Relaxed structures: WAl5

In WAl5, one Al atom in 30 (site 3 of 3) was replaced by Pt or Bi. All runs used one cell of 36 atoms, in which the atoms and the lattice relaxed.

Pt substituting for Al (site 3 of 3) in WAl5 (P6322), 1 in 30, relaxed in r2SCAN:
36
Lattice="0 8.4288 -0.0718 -7.2488 -4.2144 0.0359 0 -0.0753 8.8889" pbc="T T T"
Al -6.435 0 0
Al -1.618 0 0
Al -4.012 1.478 0.021
Al -6.378 2.845 0.018
Al -1.632 2.787 -0.025
Pt -3.936 4.214 -0.036
Al -1.632 5.642 -0.047
Al -4.82 5.516 2.114
W -7.245 -1.449 2.21
Al -4.832 -0.052 2.21
Al -2.421 1.36 2.221
Al -2.451 4.143 2.168
Al -0.015 5.575 2.178
Al -0.009 8.392 2.155
W -2.424 -1.424 2.256
W -4.87 2.705 2.306
Al -5.644 -1.434 4.415
Al -3.23 -0.038 4.444
Al -0.796 1.38 4.436
Al -3.228 2.773 4.446
Al -5.633 4.177 4.409
Al -0.82 4.177 4.409
Al -3.228 5.581 4.371
Al -0.796 6.974 4.381
Al -5.644 1.359 4.474
W -4.87 -2.78 6.583
W -2.424 1.349 6.633
Al -0.015 2.778 6.639
Al -2.451 4.21 6.65
Al -2.421 -1.436 6.668
Al -4.832 -0.023 6.679
Al -0.009 -0.038 6.662
W -7.245 1.374 6.679
Al -4.82 2.837 6.703
Al -6.378 -2.92 8.871
Al -4.012 -1.554 8.868

Pt substituting for Al (site 3 of 3) in WAl5 (P6322), 1 in 30, relaxed in PBEsol:
36
Lattice="0 8.4378 -0.0709 -7.2558 -4.2189 0.0355 0 -0.0745 8.8847" pbc="T T T"
Al -6.446 0 0
Al -1.626 0 0
Al -4.012 1.489 0.022
Al -6.379 2.847 0.018
Al -1.63 2.786 -0.023
Pt -3.944 4.219 -0.035
Al -1.63 5.652 -0.048
Al -4.824 5.521 2.113
W -7.252 -1.451 2.209
Al -4.836 -0.054 2.206
Al -2.423 1.361 2.22
Al -2.456 4.146 2.162
Al -0.016 5.581 2.176
Al -0.01 8.4 2.154
W -2.427 -1.427 2.254
W -4.874 2.709 2.304
Al -5.652 -1.437 4.413
Al -3.229 -0.037 4.442
Al -0.801 1.386 4.433
Al -3.233 2.773 4.444
Al -5.635 4.182 4.407
Al -0.818 4.182 4.407
Al -3.233 5.591 4.37
Al -0.801 6.977 4.38
Al -5.652 1.363 4.471
W -4.874 -2.783 6.581
W -2.427 1.352 6.631
Al -0.016 2.782 6.637
Al -2.423 -1.436 6.665
Al -4.836 -0.021 6.679
Al -0.01 -0.037 6.659
W -7.252 1.376 6.675
Al -4.824 2.842 6.701
Al -2.456 4.217 6.651
Al -6.379 -2.922 8.867
Al -4.012 -1.563 8.863

Pt substituting for Al (site 3 of 3) in WAl5 (P6322), 1 in 30, relaxed in HISS:
36
Lattice="0 8.4121 -0.0728 -7.2317 -4.2061 0.0364 0 -0.0764 8.8622" pbc="T T T"
Al -6.417 0 0
Al -1.614 0 0
Al -4 1.482 0.023
Al -6.353 2.844 0.019
Al -1.632 2.78 -0.025
Pt -3.927 4.206 -0.036
Al -1.632 5.632 -0.048
Al -4.808 5.498 2.103
Al -0.01 8.375 2.149
W -7.229 -1.445 2.205
Al -4.82 -0.054 2.203
Al -2.416 1.355 2.213
Al -2.451 4.131 2.153
Al -0.016 5.565 2.17
W -2.417 -1.419 2.254
W -4.86 2.697 2.303
Al -5.632 -1.431 4.401
Al -3.223 -0.038 4.431
Al -0.793 1.377 4.423
Al -3.221 2.765 4.432
Al -5.619 4.168 4.395
Al -0.822 4.168 4.395
Al -3.221 5.57 4.357
Al -0.793 6.959 4.366
Al -5.632 1.355 4.461
W -4.86 -2.773 6.559
Al -2.416 -1.431 6.649
Al -0.01 -0.039 6.641
W -2.417 1.343 6.609
Al -0.016 2.77 6.62
Al -2.451 4.204 6.636
Al -4.82 -0.022 6.659
W -7.229 1.369 6.658
Al -4.808 2.838 6.686
Al -6.353 -2.921 8.843
Al -4 -1.559 8.839

Pt substituting for Al (site 3 of 3) in WAl5 (P6322), 1 in 30, relaxed in HSE06:
36
Lattice="0 8.4447 -0.0736 -7.2586 -4.2224 0.0368 0 -0.0773 8.8901" pbc="T T T"
Al -6.443 0 0
Al -1.623 0 0
Al -4.015 1.491 0.023
Al -1.635 2.788 -0.025
Al -6.375 2.854 0.019
Pt -3.939 4.222 -0.037
Al -1.635 5.656 -0.049
Al -4.825 5.519 2.109
W -7.256 -1.452 2.212
Al -4.839 -0.056 2.209
Al -2.425 1.36 2.22
Al -2.46 4.146 2.159
Al -0.016 5.586 2.176
Al -0.01 8.407 2.154
W -2.427 -1.426 2.26
W -4.879 2.706 2.31
Al -5.654 -1.438 4.415
Al -3.235 -0.039 4.445
Al -0.798 1.383 4.436
Al -3.234 2.774 4.446
Al -5.639 4.184 4.408
Al -0.825 4.184 4.408
Al -3.234 5.593 4.371
Al -0.798 6.984 4.38
Al -5.654 1.361 4.475
W -4.879 -2.783 6.58
W -2.427 1.348 6.63
Al -0.016 2.781 6.64
Al -2.425 -1.437 6.67
Al -4.839 -0.021 6.681
Al -0.01 -0.039 6.662
W -7.256 1.374 6.678
Al -4.825 2.849 6.707
Al -2.46 4.221 6.658
Al -6.375 -2.932 8.871
Al -4.015 -1.568 8.867

Bi substituting for Al (site 3 of 3) in WAl5 (P6322), 1 in 30, relaxed in r2SCAN:
36
Lattice="0 8.524 0.0056 -7.3682 -4.262 -0.0028 0 0.0058 8.876" pbc="T T T"
Al -6.579 0 0
Al -1.667 0 0
Al -4.085 1.358 0.008
Al -6.595 2.776 0.026
Bi -4.078 4.262 0.003
Al -1.557 5.756 0.03
W -2.462 -1.418 2.219
Al -4.921 0.015 2.247
Al -0.003 0.008 2.228
Al -7.357 1.428 2.237
Al -2.465 1.434 2.215
W -0.005 2.851 2.215
Al -4.949 -2.762 2.265
W -4.941 2.805 2.268
Al -2.382 4.281 2.357
Al -5.757 -1.427 4.439
Al -3.238 0.003 4.438
Al -5.757 1.433 4.437
Al -0.84 1.45 4.438
Al -3.308 2.792 4.44
Al -5.708 4.265 4.441
Al -0.734 4.265 4.441
Al -3.308 5.738 4.441
Al -0.84 7.08 4.444
Al -2.382 4.248 6.524
W -4.941 -2.8 6.608
Al -7.357 -1.422 6.639
Al -4.921 -0.009 6.629
Al -4.949 2.768 6.611
W -2.462 1.424 6.657
W -0.005 5.679 6.666
Al -2.465 7.096 6.667
Al -0.003 8.521 6.654
Al -6.595 -2.77 8.85
Al -4.085 -1.352 8.868
Al -1.557 2.774 8.852

Bi substituting for Al (site 3 of 3) in WAl5 (P6322), 1 in 30, relaxed in PBEsol:
36
Lattice="0 8.5343 0.0047 -7.3776 -4.2672 -0.0024 0 0.0049 8.8714" pbc="T T T"
Al -6.595 0 0
Al -1.672 0 0
Al -4.088 1.363 0.008
Al -6.596 2.78 0.021
Bi -4.08 4.267 0.002
Al -1.559 5.77 0.026
W -2.466 -1.421 2.218
Al -4.927 0.014 2.247
Al -0.003 0.008 2.228
Al -7.368 1.431 2.232
Al -2.468 1.435 2.214
W -0.005 2.854 2.214
Al -4.954 -2.766 2.263
W -4.948 2.808 2.267
Al -2.385 4.286 2.358
Al -5.768 -1.434 4.438
Al -3.237 0.002 4.436
Al -5.768 1.439 4.433
Al -0.844 1.455 4.436
Al -3.316 2.79 4.437
Al -5.711 4.27 4.438
Al -0.729 4.27 4.438
Al -3.316 5.749 4.439
Al -0.844 7.084 4.44
Al -2.385 4.253 6.519
W -4.948 -2.803 6.604
Al -7.368 -1.426 6.639
Al -4.927 -0.009 6.625
Al -4.954 2.77 6.608
Al -0.003 8.531 6.648
W -2.466 1.426 6.654
W -0.005 5.686 6.662
Al -2.468 7.104 6.662
Al -6.596 -2.775 8.851
Al -4.088 -1.358 8.864
Al -1.559 2.769 8.85

Bi substituting for Al (site 3 of 3) in WAl5 (P6322), 1 in 30, relaxed in HISS:
36
Lattice="0 8.5119 0.0065 -7.3512 -4.256 -0.0032 0 0.0067 8.8397" pbc="T T T"
Al -6.569 0 0
Al -1.668 0 0
Al -4.072 1.361 0.008
Al -6.576 2.771 0.028
Bi -4.077 4.256 0.003
Al -1.559 5.754 0.03
Al -4.935 -2.756 2.249
W -2.456 -1.415 2.213
Al -4.909 0.017 2.238
Al -0.003 0.009 2.221
Al -7.34 1.428 2.227
Al -2.458 1.433 2.205
W -0.004 2.846 2.203
W -4.926 2.804 2.258
Al -2.38 4.276 2.351
Al -5.747 -1.427 4.42
Al -3.225 0.003 4.42
Al -5.747 1.434 4.42
Al -0.839 1.455 4.419
Al -3.304 2.782 4.423
Al -5.689 4.259 4.423
Al -0.727 4.259 4.423
Al -3.304 5.737 4.424
Al -0.839 7.064 4.427
Al -2.38 4.243 6.495
W -4.926 -2.797 6.582
Al -7.34 -1.421 6.613
Al -4.909 -0.01 6.602
W -2.456 1.422 6.627
Al -4.935 2.763 6.591
W -0.004 5.672 6.644
Al -2.458 7.086 6.641
Al -0.003 8.51 6.625
Al -6.576 -2.764 8.812
Al -4.072 -1.354 8.831
Al -1.559 2.764 8.816

Bi substituting for Al (site 3 of 3) in WAl5 (P6322), 1 in 30, relaxed in HSE06:
36
Lattice="0 8.5469 0.0049 -7.382 -4.2734 -0.0024 0 0.0051 8.8663" pbc="T T T"
Al -6.6 0 0
Al -1.676 0 0
Al -4.089 1.366 0.009
Al -6.602 2.782 0.026
Bi -4.09 4.273 0.002
Al -1.564 5.781 0.028
W -2.467 -1.422 2.219
Al -4.93 0.016 2.245
Al -0.002 0.008 2.228
Al -7.372 1.434 2.232
Al -2.469 1.438 2.212
W -0.004 2.858 2.21
Al -4.957 -2.767 2.257
W -4.949 2.813 2.265
Al -2.387 4.293 2.36
Al -5.772 -1.436 4.434
Al -3.236 0.003 4.433
Al -5.772 1.441 4.432
Al -0.844 1.46 4.433
Al -3.32 2.791 4.435
Al -5.711 4.276 4.436
Al -0.726 4.276 4.436
Al -3.32 5.761 4.436
Al -0.844 7.092 4.439
Al -2.387 4.259 6.511
W -4.949 -2.808 6.601
Al -7.372 -1.429 6.634
Al -4.93 -0.011 6.621
W -2.467 1.427 6.647
Al -4.957 2.772 6.609
Al -0.002 8.544 6.643
W -0.004 5.694 6.661
Al -2.469 7.114 6.659
Al -6.602 -2.777 8.841
Al -1.564 2.771 8.844
Al -4.089 -1.361 8.858
